Crystal record: WTiSe2Te2 (P-6m2)

This crystal was modelled from WMoSe2Te2 (P-6m2; itself made from MoTe2 by substitution) by replacing Mo by Ti.

We optimised the atoms and lattice with plane-wave rev-vdW-DF2 in VASP, keeping the symmetry. We then ran r2SCAN (GPAW) on the result.

Computing times, on virtual CPUs of a shared server
Method | k-points | One run
rev-vdW-DF2 (VASP) | 13×13×3 | not given
r2SCAN (GPAW) | 13×13×3 | 4.3 min on 2 CPUs
One run is the wall time to compute the 6-atom cell from scratch, at fixed geometry with those k-points, plus any analysis of its bands, orbitals and charges, which differs between methods.

The density of states is a broadened average over interpolated bands, and can be 20% or more from the value at the Fermi level itself.

Hexagonal, P-6m2 (No. 187), with a = 3.448 Å, c = 13.657 Å
Se 2i (2/3, 1/3, 0.3801)
Ti 1e (2/3, 1/3, 0)
Te 2g (0, 0, 0.1388)
W 1b (0, 0, 1/2)

Property | rev-vdW-DF2 | r2SCAN
Formation energy (eV/atom) | −0.503 | n/a
Volume per atom (Å³) | 23.43 | n/a
Density of states at E_F (states/eV per atom) | 0.46 | 0.34

It has no band gap in rev-vdW-DF2, and the states at the Fermi level are mainly Ti d and Te p.